Relaxed structures: CuNiTe2

Films of CuNiTe2 with (10-10) faces were cut to different thicknesses. Each has the bulk's composition, and bare surfaces. The in-plane lattice was held at the bulk's, and all atoms relaxed.

The (10-10) surface of CuNiTe2 (P-3m1), 3.6 Å film, relaxed in PBE (VASP):
4
Lattice="4.1364 0 0 0 5.3242 0 0 0 15.3897" pbc="T T F"
Te 0 1.467 6.645
Cu 2.068 0 7.695
Ni 2.068 2.662 7.695
Te 0 3.857 8.745

The (10-10) surface of CuNiTe2 (P-3m1), 7.2 Å film, relaxed in PBE (VASP):
8
Lattice="4.1364 0 0 0 5.3242 0 0 0 18.9742" pbc="T T F"
Te 0 1.535 6.565
Cu 2.068 0.088 7.741
Ni 2.068 2.625 7.874
Te 0 3.918 8.755
Te 2.068 1.406 10.219
Ni 0 2.699 11.1
Cu 0 5.236 11.233
Te 2.068 3.789 12.409

The (10-10) surface of CuNiTe2 (P-3m1), 10.8 Å film, relaxed in PBE (VASP):
12
Lattice="4.1364 0 0 0 5.3242 0 0 0 22.5587" pbc="T T F"
Te 0 1.579 6.536
Cu 2.068 0.109 7.703
Ni 2.068 2.665 7.844
Te 0 3.925 8.803
Te 2.068 1.407 10.15
Cu 0 0 11.279
Ni 0 2.662 11.279
Te 2.068 3.917 12.409
Te 0 1.399 13.755
Ni 2.068 2.659 14.714
Cu 2.068 5.215 14.856
Te 0 3.745 16.022

The (10-10) surface of CuNiTe2 (P-3m1), 14.3 Å film, relaxed in PBE (VASP):
16
Lattice="4.1364 0 0 0 5.3242 0 0 0 26.1432" pbc="T T F"
Te 0 1.609 6.512
Cu 2.068 0.142 7.68
Ni 2.068 2.702 7.839
Te 0 3.957 8.803
Te 2.068 1.44 10.136
Cu 0 0.014 11.249
Ni 0 2.685 11.271
Te 2.068 3.922 12.446
Te 0 1.402 13.697
Ni 2.068 2.639 14.872
Cu 2.068 5.31 14.894
Te 0 3.884 16.007
Te 2.068 1.367 17.34
Ni 0 2.623 18.305
Cu 0 5.182 18.464
Te 2.068 3.715 19.631
